Relaxed structures: VReFe4

In VReFe4, every Re atom was replaced by Nb or Ta. Each began in the structure of VReFe4, and the atoms and the lattice relaxed within its symmetry.

VReFe4 (F-43m), spin-polarized, relaxed in r2SCAN (our DFT code):
{"group": "F-43m", "cell": {"a": 6.688}, "sites": [["Fe", "16e", 0.1252, 0.1252, 0.6252], ["Re", "4c", 0.25, 0.25, 0.25], ["V", "4a", 0, 0, 0]]}

VReFe4 (F-43m), spin-polarized, relaxed in rMS-RPBEl (VASP) (doubtful):
{"group": "F-43m", "cell": {"a": 6.567}, "sites": [["Fe", "16e", 0.1246, 0.1246, 0.6246], ["Re", "4c", 0.25, 0.25, 0.25], ["V", "4a", 0, 0, 0]]}

VNbFe4 (F-43m), spin-polarized, relaxed in PBEsol (our DFT code) (doubtful):
{"group": "F-43m", "cell": {"a": 6.578}, "sites": [["Fe", "16e", 0.1255, 0.1255, 0.6255], ["Nb", "4c", 0.25, 0.25, 0.25], ["V", "4a", 0, 0, 0]]}

VNbFe4 (F-43m), spin-polarized, relaxed in rMS-RPBEl (VASP) (doubtful):
{"group": "F-43m", "cell": {"a": 6.714}, "sites": [["Fe", "16e", 0.1251, 0.1251, 0.3749], ["Nb", "4d", 0.25, 0.25, 0.75], ["V", "4a", 0, 0, 0]]}

VNbFe4 (F-43m), held on the lattice of VReFe4, spin-polarized, relaxed in r2SCAN (our DFT code):
{"group": "F-43m", "cell": {"a": 6.688}, "sites": [["Fe", "16e", 0.1255, 0.1255, 0.6255], ["Nb", "4c", 0.25, 0.25, 0.25], ["V", "4a", 0, 0, 0]]}

VNbFe4 (F-43m), held on the lattice of VReFe4, spin-polarized, relaxed in PBEsol (our DFT code) (doubtful):
{"group": "F-43m", "cell": {"a": 6.474}, "sites": [["Fe", "16e", 0.1255, 0.1255, 0.6255], ["Nb", "4c", 0.25, 0.25, 0.25], ["V", "4a", 0, 0, 0]]}

VNbFe4 (F-43m), held on the lattice of VReFe4, spin-polarized, relaxed in rMS-RPBEl (VASP) (doubtful):
{"group": "F-43m", "cell": {"a": 6.567}, "sites": [["Fe", "16e", 0.1252, 0.1252, 0.6252], ["Nb", "4c", 0.25, 0.25, 0.25], ["V", "4a", 0, 0, 0]]}
